Relaxed structures: IrO2

The amount of Co in IrO2 was varied, by putting it in place of one Ir atom in cells of 48, 24 and 12 atoms. In each cell the atoms and the lattice relaxed.

IrO2 (P42/mnm), relaxed in WC (Quantum ESPRESSO):
{"group": "P4_2/mnm", "cell": {"a": 4.475, "c": 3.158}, "sites": [["Ir", "2a", 0, 0, 0], ["O", "4f", 0.1912, 0.8088, 0.5]]}

IrO2 (P42/mnm), relaxed in HSEsol (our DFT code):
{"group": "P4_2/mnm", "cell": {"a": 4.436, "c": 3.121}, "sites": [["Ir", "2a", 0, 0, 0], ["O", "4f", 0.1916, 0.8084, 0.5]]}

Co substituting for Ir in IrO2 (P42/mnm), 6.25% Co, relaxed in r2SCAN (our DFT code):
{"group": "Fmmm", "cell": {"a": 12.567, "b": 12.65, "c": 12.672}, "sites": [["Co", "4a", 0, 0, 0], ["Ir", "4b", 0, 0, 0.5], ["Ir", "8c", 0, 0.25, 0.25], ["Ir", "8f", 0.25, 0.25, 0.25], ["Ir", "8g", 0.246, 0, 0], ["Ir", "16n", 0.1245, 0, 0.2488], ["Ir", "16o", 0.1245, 0.249, 0], ["O", "8i", 0, 0, 0.1514], ["O", "8i", 0, 0, 0.3455], ["O", "16j", 0.25, 0.25, 0.0957], ["O", "16m", 0, 0.2489, 0.4041], ["O", "16n", 0.2494, 0, 0.1539], ["O", "16o", 0.1202, 0.0946, 0], ["O", "16o", 0.1266, 0.0956, 0.5], ["O", "32p", 0.1249, 0.1539, 0.2496]]}

Co substituting for Ir in IrO2 (P42/mnm), 6.25% Co, relaxed in PBEsol (our DFT code):
{"group": "Fmmm", "cell": {"a": 12.537, "b": 12.604, "c": 12.628}, "sites": [["Co", "4a", 0, 0, 0], ["Ir", "4b", 0, 0, 0.5], ["Ir", "8c", 0, 0.25, 0.25], ["Ir", "8f", 0.25, 0.25, 0.25], ["Ir", "8g", 0.2462, 0, 0], ["Ir", "16n", 0.1245, 0, 0.2487], ["Ir", "16o", 0.1245, 0.2487, 0], ["O", "8i", 0, 0, 0.1513], ["O", "8i", 0, 0, 0.3453], ["O", "16j", 0.25, 0.25, 0.0957], ["O", "16m", 0, 0.249, 0.4041], ["O", "16n", 0.2496, 0, 0.154], ["O", "16o", 0.1203, 0.0944, 0], ["O", "16o", 0.1266, 0.0955, 0.5], ["O", "32p", 0.1249, 0.1541, 0.2496]]}

Co substituting for Ir in IrO2 (P42/mnm), 6.25% Co, relaxed in HSE06 (our DFT code):
{"group": "Fmmm", "cell": {"a": 12.465, "b": 12.593, "c": 12.642}, "sites": [["Co", "4a", 0, 0, 0], ["Ir", "4b", 0, 0, 0.5], ["Ir", "8c", 0, 0.25, 0.25], ["Ir", "8f", 0.25, 0.25, 0.25], ["Ir", "8g", 0.2462, 0, 0], ["Ir", "16n", 0.1245, 0, 0.249], ["Ir", "16o", 0.1245, 0.2494, 0], ["O", "8i", 0, 0, 0.1518], ["O", "8i", 0, 0, 0.3457], ["O", "16j", 0.25, 0.25, 0.0958], ["O", "16m", 0, 0.2492, 0.4039], ["O", "16n", 0.2494, 0, 0.1536], ["O", "16o", 0.1208, 0.0951, 0], ["O", "16o", 0.1262, 0.0958, 0.5], ["O", "32p", 0.125, 0.1535, 0.2497]]}

Co substituting for Ir in IrO2 (P42/mnm), 12.5% Co, relaxed in r2SCAN (our DFT code):
{"group": "Immm", "cell": {"a": 6.304, "b": 6.329, "c": 12.482}, "sites": [["Co", "2a", 0, 0, 0], ["Ir", "2c", 0, 0, 0.5], ["Ir", "4i", 0, 0, 0.246], ["Ir", "4j", 0, 0.5, 0.1239], ["Ir", "4j", 0, 0.5, 0.3759], ["O", "4g", 0, 0.3035, 0], ["O", "4h", 0, 0.3075, 0.5], ["O", "8l", 0, 0.3076, 0.2493], ["O", "8m", 0.1899, 0, 0.1203], ["O", "8m", 0.1918, 0, 0.3738]]}

Co substituting for Ir in IrO2 (P42/mnm), 12.5% Co, relaxed in PBEsol (our DFT code):
{"group": "Immm", "cell": {"a": 6.281, "b": 6.306, "c": 12.457}, "sites": [["Co", "2a", 0, 0, 0], ["Ir", "2c", 0, 0, 0.5], ["Ir", "4i", 0, 0, 0.2461], ["Ir", "4j", 0, 0.5, 0.124], ["Ir", "4j", 0, 0.5, 0.376], ["O", "4g", 0, 0.3035, 0], ["O", "4h", 0, 0.3076, 0.5], ["O", "8l", 0, 0.3079, 0.2492], ["O", "8m", 0.1897, 0, 0.1206], ["O", "8m", 0.1912, 0, 0.3738]]}

Co substituting for Ir in IrO2 (P42/mnm), 12.5% Co, relaxed in HSE06 (our DFT code):
{"group": "Immm", "cell": {"a": 6.275, "b": 6.315, "c": 12.386}, "sites": [["Co", "2a", 0, 0, 0], ["Ir", "2c", 0, 0, 0.5], ["Ir", "4i", 0, 0, 0.2465], ["Ir", "4j", 0, 0.5, 0.1238], ["Ir", "4j", 0, 0.5, 0.3758], ["O", "4g", 0, 0.3035, 0], ["O", "4h", 0, 0.3076, 0.5], ["O", "8l", 0, 0.3073, 0.2495], ["O", "8m", 0.1906, 0, 0.1211], ["O", "8m", 0.1934, 0, 0.3741]]}

Co substituting for Ir in IrO2 (P42/mnm), 25% Co, relaxed in r2SCAN (our DFT code):
{"group": "Immm", "cell": {"a": 6.158, "b": 6.256, "c": 6.306}, "sites": [["Co", "2a", 0, 0, 0], ["Ir", "2b", 0, 0.5, 0.5], ["Ir", "4f", 0.25, 0, 0.5], ["O", "4i", 0, 0, 0.3023], ["O", "4j", 0, 0.5, 0.194], ["O", "8n", 0.2438, 0.1904, 0]]}

Co substituting for Ir in IrO2 (P42/mnm), 25% Co, relaxed in PBEsol (our DFT code):
{"group": "Immm", "cell": {"a": 6.146, "b": 6.232, "c": 6.287}, "sites": [["Co", "2a", 0, 0, 0], ["Ir", "2b", 0, 0.5, 0.5], ["Ir", "4f", 0.2498, 0.5, 0], ["O", "4i", 0, 0, 0.3023], ["O", "4j", 0, 0.5, 0.194], ["O", "8n", 0.2439, 0.1898, 0]]}

Co substituting for Ir in IrO2 (P42/mnm), 25% Co, relaxed in WC (Quantum ESPRESSO):
{"group": "Immm", "cell": {"a": 6.154, "b": 6.237, "c": 6.289}, "sites": [["Co", "2a", 0, 0, 0], ["Ir", "2b", 0, 0.5, 0.5], ["Ir", "4f", 0.2498, 0.5, 0], ["O", "4i", 0, 0, 0.3021], ["O", "4j", 0, 0.5, 0.1941], ["O", "8n", 0.2437, 0.1897, 0]]}

Co substituting for Ir in IrO2 (P42/mnm), 25% Co, relaxed in LAK (VASP):
{"group": "Immm", "cell": {"a": 6.249, "b": 6.342, "c": 6.392}, "sites": [["Co", "2a", 0, 0, 0], ["Ir", "2b", 0, 0.5, 0.5], ["Ir", "4f", 0.2497, 0, 0.5], ["O", "4i", 0, 0, 0.303], ["O", "4j", 0, 0.5, 0.1937], ["O", "8n", 0.2443, 0.1908, 0]]}

Co substituting for Ir in IrO2 (P42/mnm), 25% Co, relaxed in HSEsol (our DFT code):
{"group": "Immm", "cell": {"a": 6.078, "b": 6.176, "c": 6.251}, "sites": [["Co", "2a", 0, 0, 0], ["Ir", "2b", 0, 0.5, 0.5], ["Ir", "4f", 0.2498, 0.5, 0], ["O", "4i", 0, 0, 0.3017], ["O", "4j", 0, 0.5, 0.1946], ["O", "8n", 0.2443, 0.1914, 0]]}

Co substituting for Ir in IrO2 (P42/mnm), 25% Co, relaxed in HSE06 (our DFT code):
{"group": "Immm", "cell": {"a": 6.111, "b": 6.225, "c": 6.306}, "sites": [["Co", "2a", 0, 0, 0], ["Ir", "2b", 0, 0.5, 0.5], ["Ir", "4f", 0.25, 0, 0.5], ["O", "4i", 0, 0, 0.3022], ["O", "4j", 0, 0.5, 0.1947], ["O", "8n", 0.2449, 0.192, 0]]}
